Relaxed structures: In3AlAs2Sb2

In In3AlAs2Sb2, every Sb atom was replaced by P or Bi. Each began in the structure of In3AlAs2Sb2, and the atoms and the lattice relaxed within its symmetry.

In3AlAs2Sb2 (Fmm2), relaxed in LDA (GPAW):
{"group": "Fmm2", "cell": {"a": 8.645, "b": 8.685, "c": 12.257}, "sites": [["Al", "4a", 0, 0, 0.3636], ["As", "8d", 0.2405, 0, 0.2543], ["In", "4a", 0, 0, 0.8698], ["In", "8b", 0.25, 0.25, 0.1336], ["Sb", "8c", 0, 0.2374, 0.4954]]}

In3AlAs2P2 (Fmm2), relaxed in r2SCAN (VASP):
{"group": "Fmm2", "cell": {"a": 8.317, "b": 8.347, "c": 11.774}, "sites": [["Al", "4a", 0, 0, 0.6197], ["As", "8c", 0, 0.2358, 0.7444], ["In", "4a", 0, 0, 0.1226], ["In", "8b", 0.25, 0.25, 0.3792], ["P", "8d", 0.2371, 0, 0.5053]]}

In3AlAs2P2 (Fmm2), relaxed in LDA (GPAW):
{"group": "Fmm2", "cell": {"a": 8.209, "b": 8.235, "c": 11.622}, "sites": [["Al", "4a", 0, 0, 0.6196], ["As", "8c", 0, 0.237, 0.7448], ["In", "4a", 0, 0, 0.1225], ["In", "8b", 0.25, 0.25, 0.3792], ["P", "8d", 0.2386, 0, 0.5049]]}

In3AlAs2Bi2 (Fmm2), relaxed in PBEsol (VASP):
{"group": "Fmm2", "cell": {"a": 8.854, "b": 8.92, "c": 12.664}, "sites": [["Al", "4a", 0, 0, 0.3576], ["As", "8d", 0.2409, 0, 0.2543], ["Bi", "8c", 0, 0.2342, 0.4951], ["In", "4a", 0, 0, 0.8691], ["In", "8b", 0.25, 0.25, 0.1372]]}

In3AlAs2Bi2 (Fmm2), relaxed in LDA (GPAW):
{"group": "Fmm2", "cell": {"a": 8.748, "b": 8.808, "c": 12.5}, "sites": [["Al", "4a", 0, 0, 0.3583], ["As", "8d", 0.2414, 0, 0.2541], ["Bi", "8c", 0, 0.2352, 0.4953], ["In", "4a", 0, 0, 0.8686], ["In", "8b", 0.25, 0.25, 0.1371]]}

In3AlAs2Bi2 (Fmm2), held on the lattice of In3AlAs2Sb2, relaxed in r2SCAN (VASP):
{"group": "Fmm2", "cell": {"a": 8.784, "b": 8.833, "c": 12.453}, "sites": [["Al", "4a", 0, 0, 0.3576], ["As", "8d", 0.2399, 0, 0.2547], ["Bi", "8c", 0, 0.2338, 0.4948], ["In", "4a", 0, 0, 0.8687], ["In", "8b", 0.25, 0.25, 0.1373]]}

In3AlAs2Bi2 (Fmm2), held on the lattice of In3AlAs2Sb2, relaxed in PBEsol (VASP):
{"group": "Fmm2", "cell": {"a": 8.751, "b": 8.801, "c": 12.418}, "sites": [["Al", "4a", 0, 0, 0.3566], ["As", "8d", 0.2416, 0, 0.2545], ["Bi", "8c", 0, 0.2332, 0.495], ["In", "4a", 0, 0, 0.8697], ["In", "8b", 0.25, 0.25, 0.1374]]}

In3AlAs2Bi2 (Fmm2), held on the lattice of In3AlAs2Sb2, relaxed in LDA (GPAW):
{"group": "Fmm2", "cell": {"a": 8.644, "b": 8.686, "c": 12.259}, "sites": [["Al", "4a", 0, 0, 0.3573], ["As", "8d", 0.2419, 0, 0.2544], ["Bi", "8c", 0, 0.2343, 0.4952], ["In", "4a", 0, 0, 0.8689], ["In", "8b", 0.25, 0.25, 0.1372]]}
